Relaxed structures: Pt2Si3

One point defect at a time was put into Pt2Si3: Si vacancy (6-fold site); Pt-on-Si antisite (6-fold site); Pt vacancy. The perfect cell has 30 atoms. Its lattice was held, and the atoms relaxed.

A neutral Si vacancy (6-fold site) in Pt2Si3 (P63/mmc), 30-atom cell, relaxed in PBEsol (VASP):
{"group": "P-62m", "cell": {"a": 6.761, "c": 11.973}, "sites": [["Pt", "6i", 0, 0.3424, 0.1136], ["Pt", "6i", 0, 0.668, 0.3874], ["Si", "1b", 0, 0, 0.5], ["Si", "2c", "1/3", "2/3", 0], ["Si", "2d", "1/3", "2/3", 0.5], ["Si", "6i", 0, 0.3352, 0.315], ["Si", "6i", 0, 0.6748, 0.1825]]}

A neutral Pt-on-Si antisite (6-fold site) in Pt2Si3 (P63/mmc), 30-atom cell, relaxed in PBEsol (VASP):
{"group": "P-62m", "cell": {"a": 6.761, "c": 11.973}, "sites": [["Pt", "1a", 0, 0, 0], ["Pt", "6i", 0, 0.3476, 0.1149], ["Pt", "6i", 0, 0.6714, 0.3876], ["Si", "1b", 0, 0, 0.5], ["Si", "2c", "1/3", "2/3", 0], ["Si", "2d", "1/3", "2/3", 0.5], ["Si", "6i", 0, 0.3395, 0.3157], ["Si", "6i", 0, 0.6775, 0.1822]]}

A neutral Pt vacancy in Pt2Si3 (P63/mmc), 30-atom cell, relaxed in PBEsol (VASP):
{"group": "P31m", "cell": {"a": 6.761, "c": 11.973}, "sites": [["Pt", "1a", 0, 0, 0.3402], ["Pt", "2b", "1/3", "2/3", 0.137], ["Pt", "2b", "1/3", "2/3", 0.3635], ["Pt", "3c", 0, 0.3251, 0.8601], ["Pt", "3c", 0, 0.3372, 0.6344], ["Si", "1a", 0, 0, 0.5594], ["Si", "1a", 0, 0, 0.9848], ["Si", "2b", "1/3", "2/3", 0.563], ["Si", "2b", "1/3", "2/3", 0.9332], ["Si", "3c", 0, 0.3239, 0.066], ["Si", "3c", 0, 0.3265, 0.4292], ["Si", "3c", 0, 0.6624, 0.7549], ["Si", "3c", 0, 0.6673, 0.2502]]}
